Crystal record: RuPb8 (P-62m)

This crystal was modelled from CoSn8 (P-62m) by replacing Co by Ru, then replacing Sn by Pb.

How was it computed?
Our DFT code relaxed the cell in r2SCAN, with our DFT code's soft PAW datasets, plane waves to 500 eV, Gaussian smearing of 0.1 eV. A copy was also relaxed with the hybrid HSE06 (our DFT code), PBEsol (our DFT code) and the machine-learned potential MACE-MPA-0.

Computing times, on virtual CPUs of a shared AMD EPYC server
Method | k-points | One run
r2SCAN (our DFT code) | 5×5×8 | 80 s on 1 CPU
PBEsol (our DFT code) | 5×5×8 | 47 s on 1 CPU
r2SCAN+SOC (our DFT code) | 5×5×8 | 95 s on 2 CPUs
HSE06 (our DFT code) | 5×5×8 | 79 s on 8 CPUs
HISS (our DFT code) | 5×5×8 | 71 s on 8 CPUs
MACE-MPA-0 | n/a | under 1 s on 1 CPU
One run is the wall time to compute the 9-atom cell from scratch, at fixed geometry with those k-points, plus any analysis of its bands, orbitals and charges, which differs between methods.

The cell's proportions changed by 30% as it relaxed. HSE06 tends to make a metal's bands too wide and its moments too large, so a GGA is often nearer to measurement. The density of states is a broadened average over interpolated bands, and can be 20% or more from the value at the Fermi level itself.

Where are the atoms?
The crystal is hexagonal (P-62m). Its primitive cell in POSCAR format:
RuPb8
1.0
9.1239 0 0
-4.5619 7.9015 0
0 0 3.5695
Ru Pb
1 8
Direct
0 0 0
0.3333 0.6667 0.5
0.6667 0.3333 0.5
0.3537 0 0
0.6463 0.6463 0
0 0.3537 0
0.7574 0 0.5
0.2426 0.2426 0.5
0 0.7574 0.5

What does the calculation predict?
Property | r2SCAN | HSE06 | PBEsol | MACE-MPA-0
Formation energy (eV/atom) | 0.057 | 0.066 | 0.084 | 0.108
Volume per atom (Å³) | 28.59 | 28.26 | 27.50 | 29.06
Bulk modulus (GPa) | 44 | n/a | 49 | 40
Density of states within 0.4 eV of E_F (states/eV per atom) | 0.52 | 0.43 | 0.54 | n/a
Shear modulus (GPa) | 9 | n/a | 11 | 9
Debye temperature from elasticity (K) | 98 | n/a | 110 | 96

It has no band gap in r2SCAN, and the states at the Fermi level are mainly Pb p and Ru d. It has none in HSE06 or HISS either. VdW-DF2 in the program VASP disagrees on the volume per atom, giving 33.18 Å³.

What is known of its stability?
At 0 K, PBEsol finds no imaginary vibration at the zone centre. In r2SCAN it is unstable against its elements.